Computed properties of NaSrInF6 (P312)

NaSrInF6 was built from NaSrGaF6 (P312) by replacing Ga by In.

Method
Our DFT code relaxed the cell in HSE06, with our DFT code's soft PAW datasets, plane waves to 420 eV, Gaussian smearing of 0.02 eV. That geometry also served for SCAN (GPAW). A copy was also relaxed with r2SCAN (our DFT code) and the machine-learned potential PET-MAD-S 1.6.

Computing times, on virtual CPUs of a shared AMD EPYC server
Method | k-points | One run
HSE06 (our DFT code) | 5×5×5 | 86 s on 2 CPUs
r2SCAN (our DFT code) | 5×5×5 | 33 s on 1 CPU
SCAN (GPAW) | 5×5×5 | not given
MS-PBEl (VASP) | 5×5×5 | not given
DD-r2SCANH (VASP) | 3×3×3 | not given
HSE06+BSE (VASP) | 4×4×4 | not given
PET-MAD-S 1.6 | n/a | under 1 s on 1 CPU
One run is the wall time to compute the 9-atom cell from scratch, at fixed geometry with those k-points, plus any analysis of its bands, orbitals and charges, which differs between methods. One run of DD-r2SCANH (VASP) leaves out the run for its permittivity. The time of a method with +BSE in its name includes its semilocal bands and screening, but not the run whose gap it borrows.

Structure
data_NaSrInF6
_symmetry_space_group_name_H-M 'P312'
_symmetry_Int_Tables_number 149
_cell_length_a 5.699
_cell_length_b 5.699
_cell_length_c 5.17
_cell_angle_alpha 90
_cell_angle_beta 90
_cell_angle_gamma 120
loop_
_atom_site_label
_atom_site_fract_x
_atom_site_fract_y
_atom_site_fract_z
F1 0.3618 0.3329 0.2226
Na1 0 0 0
In1 0.6667 0.3333 0
Sr1 0.3333 0.6667 0.5

Na has 6 F at 2.29 Å; Sr has 6 F at 2.45 Å; In has 6 F at 2.08 Å.

Stability
At 0 K, HSE06 finds no imaginary vibration at the zone centre.

Properties
Property | Method and value
Band gap (eV) | HSE06 gives 7.76, r2SCAN gives 6.42, SCAN gives 6.29
Formation energy (eV/atom) | HSE06 gives −3.191, r2SCAN gives −3.327, PET-MAD-S 1.6 gives −3.352
Volume per atom (Å³) | HSE06 gives 16.16, r2SCAN gives 15.90, PET-MAD-S 1.6 gives 15.92
Bulk modulus (GPa) | PET-MAD-S 1.6 gives 53
Harmonic-mean electron mass (m_e) | r2SCAN gives 0.610
Shear modulus (GPa) | PET-MAD-S 1.6 gives 20
Debye temperature from elasticity (K) | PET-MAD-S 1.6 gives 300

In HSE06 the gap is indirect. The hybrid DD-r2SCANH in the program VASP disagrees on the band gap, giving 11.61 eV. Excitons were added by the Bethe-Salpeter equation (HSE06+BSE, in VASP), on PBEsol bands moved rigidly to the gap of HSE06. In tests, such excitons' binding energies lay up to 35% above those of published calculations. The ions are held still. In a polar crystal their screening weakens the real binding, at times severalfold if it is well under 1 eV. The equation's k-mesh and limited bands can put its refractive index 5% off, or 10% near the absorption edge. HSE06's gap is often 1 to 3 eV too narrow in a wide-gap crystal, and about 1 eV in a thin film, which puts the excitons too low by as much, and an index up to 15% too high. In HSE06+BSE, the lowest direct exciton's binding energy is 2.35 eV, the lowest bright exciton's energy is 5.54 eV and the mean refractive index at 589 nm is 1.50. The binding energy counts from the smallest direct gap, and that exciton is dark or weak.